Relaxed structures: C3HBrTe3

In C3HBrTe3 at 4 GPa, every H atom was replaced by F or Cl. Each began in the structure of C3HBrTe3, and the atoms and the lattice relaxed at 4 GPa within its symmetry.

C3HBrTe3 (P21/c), at 4 GPa, relaxed in HSE06+D3 (VASP):
{"group": "P2_1/c", "cell": {"a": 3.971, "b": 11.074, "c": 14.431, "beta": 94.09}, "sites": [["Br", "4e", 0.165, 0.6247, 0.8828], ["C", "4e", 0.3044, 0.139, 0.8758], ["C", "4e", 0.3508, 0.6331, 0.0764], ["C", "4e", 0.3519, 0.6917, 0.9961], ["H", "4e", 0.2429, 0.5441, 0.0832], ["Te", "4e", 0.0884, 0.5068, 0.3113], ["Te", "4e", 0.4223, 0.1406, 0.0156], ["Te", "4e", 0.4531, 0.215, 0.3036]]}

C3HBrTe3 (P21/c), at 4 GPa, relaxed in r2SCAN+D3(BJ) (our DFT code):
{"group": "P2_1/c", "cell": {"a": 3.951, "b": 11.172, "c": 14.374, "beta": 92.79}, "sites": [["Br", "4e", 0.1613, 0.6248, 0.8821], ["C", "4e", 0.3028, 0.1408, 0.8767], ["C", "4e", 0.3509, 0.6916, 0.996], ["C", "4e", 0.356, 0.6313, 0.0759], ["H", "4e", 0.2528, 0.5423, 0.0826], ["Te", "4e", 0.0912, 0.5037, 0.311], ["Te", "4e", 0.4267, 0.1407, 0.0169], ["Te", "4e", 0.4461, 0.2119, 0.3039]]}

C3HBrTe3 (P21/c), at 4 GPa, relaxed in BEEF-vdW (VASP):
{"group": "P2_1/c", "cell": {"a": 4.032, "b": 11.339, "c": 14.675, "beta": 94.37}, "sites": [["Br", "4e", 0.1634, 0.6248, 0.884], ["C", "4e", 0.3014, 0.1385, 0.8754], ["C", "4e", 0.3492, 0.6362, 0.0769], ["C", "4e", 0.3515, 0.6934, 0.9973], ["H", "4e", 0.2425, 0.5495, 0.084], ["Te", "4e", 0.084, 0.5059, 0.3111], ["Te", "4e", 0.4203, 0.1413, 0.0153], ["Te", "4e", 0.4549, 0.2177, 0.3031]]}

C3FBrTe3 (P21/c), at 4 GPa, relaxed in HSE06+D3 (VASP):
{"group": "P2_1/c", "cell": {"a": 3.946, "b": 11.377, "c": 14.703, "beta": 96.71}, "sites": [["Br", "4e", 0.2011, 0.6418, 0.8693], ["C", "4e", 0.2936, 0.1335, 0.8775], ["C", "4e", 0.3835, 0.6477, 0.0594], ["C", "4e", 0.393, 0.7062, 0.9812], ["F", "4e", 0.2425, 0.5415, 0.0615], ["Te", "4e", 0.116, 0.5118, 0.3082], ["Te", "4e", 0.3801, 0.1301, 0.0174], ["Te", "4e", 0.4358, 0.2186, 0.3141]]}

C3FBrTe3 (P21/c), at 4 GPa, relaxed in rVV10 (our DFT code):
{"group": "P2_1/c", "cell": {"a": 3.946, "b": 11.58, "c": 14.673, "beta": 94.06}, "sites": [["Br", "4e", 0.1949, 0.6406, 0.867], ["C", "4e", 0.2893, 0.1384, 0.8781], ["C", "4e", 0.3891, 0.6429, 0.0584], ["C", "4e", 0.3909, 0.7037, 0.9806], ["F", "4e", 0.2508, 0.5361, 0.0606], ["Te", "4e", 0.1121, 0.5048, 0.3065], ["Te", "4e", 0.3826, 0.1323, 0.0199], ["Te", "4e", 0.4245, 0.2105, 0.3136]]}

C3FBrTe3 (P21/c), at 4 GPa, relaxed in r2SCAN+D3(BJ) (our DFT code):
{"group": "P2_1/c", "cell": {"a": 3.935, "b": 11.42, "c": 14.613, "beta": 94.69}, "sites": [["Br", "4e", 0.196, 0.6421, 0.8675], ["C", "4e", 0.2933, 0.1371, 0.8793], ["C", "4e", 0.3877, 0.6438, 0.0575], ["C", "4e", 0.391, 0.7051, 0.9796], ["F", "4e", 0.2508, 0.5375, 0.0591], ["Te", "4e", 0.1218, 0.5067, 0.308], ["Te", "4e", 0.3851, 0.1305, 0.02], ["Te", "4e", 0.4248, 0.2118, 0.3158]]}

C3FBrTe3 (P21/c), at 4 GPa, relaxed in BEEF-vdW (VASP):
{"group": "P2_1/c", "cell": {"a": 4.005, "b": 11.66, "c": 14.901, "beta": 96.3}, "sites": [["Br", "4e", 0.1993, 0.6431, 0.8704], ["C", "4e", 0.2907, 0.1337, 0.8774], ["C", "4e", 0.3842, 0.6501, 0.0601], ["C", "4e", 0.3923, 0.7073, 0.9823], ["F", "4e", 0.2414, 0.5448, 0.0629], ["Te", "4e", 0.1097, 0.5091, 0.3077], ["Te", "4e", 0.3801, 0.1307, 0.0176], ["Te", "4e", 0.4345, 0.2198, 0.3135]]}

C3ClBrTe3 (P21/c), at 4 GPa, relaxed in HSE06+D3 (VASP):
{"group": "P2_1/c", "cell": {"a": 3.922, "b": 12.423, "c": 14.808, "beta": 99.81}, "sites": [["Br", "4e", 0.1862, 0.6599, 0.88], ["C", "4e", 0.2508, 0.1203, 0.8764], ["C", "4e", 0.3794, 0.7263, 0.9908], ["C", "4e", 0.3984, 0.6754, 0.071], ["Cl", "4e", 0.2453, 0.5506, 0.0831], ["Te", "4e", 0.0402, 0.5109, 0.3089], ["Te", "4e", 0.3782, 0.2481, 0.3081], ["Te", "4e", 0.4046, 0.1219, 0.0162]]}

C3ClBrTe3 (P21/c), at 4 GPa, relaxed in rVV10 (our DFT code):
{"group": "P2_1/c", "cell": {"a": 3.909, "b": 12.686, "c": 14.619, "beta": 97.18}, "sites": [["Br", "4e", 0.1739, 0.658, 0.876], ["C", "4e", 0.2444, 0.1263, 0.8765], ["C", "4e", 0.3735, 0.7238, 0.9896], ["C", "4e", 0.4057, 0.6705, 0.0696], ["Cl", "4e", 0.2537, 0.5451, 0.0821], ["Te", "4e", 0.035, 0.5031, 0.3064], ["Te", "4e", 0.3599, 0.2385, 0.3069], ["Te", "4e", 0.4102, 0.1244, 0.0191]]}

C3ClBrTe3 (P21/c), at 4 GPa, relaxed in r2SCAN+D3(BJ) (our DFT code):
{"group": "P2_1/c", "cell": {"a": 3.892, "b": 12.502, "c": 14.706, "beta": 98.26}, "sites": [["Br", "4e", 0.1763, 0.661, 0.8789], ["C", "4e", 0.2519, 0.1223, 0.877], ["C", "4e", 0.3763, 0.726, 0.9902], ["C", "4e", 0.4022, 0.6734, 0.0702], ["Cl", "4e", 0.2507, 0.5477, 0.0822], ["Te", "4e", 0.0455, 0.508, 0.3081], ["Te", "4e", 0.3728, 0.244, 0.3083], ["Te", "4e", 0.4085, 0.1221, 0.0178]]}

C3ClBrTe3 (P21/c), at 4 GPa, relaxed in BEEF-vdW (VASP):
{"group": "P2_1/c", "cell": {"a": 3.978, "b": 12.686, "c": 15.008, "beta": 99.4}, "sites": [["Br", "4e", 0.1888, 0.6606, 0.8801], ["C", "4e", 0.2486, 0.121, 0.8764], ["C", "4e", 0.38, 0.7268, 0.9915], ["C", "4e", 0.3968, 0.6765, 0.0709], ["Cl", "4e", 0.2429, 0.553, 0.0831], ["Te", "4e", 0.0379, 0.5087, 0.3081], ["Te", "4e", 0.3805, 0.2483, 0.3081], ["Te", "4e", 0.4027, 0.1227, 0.0165]]}
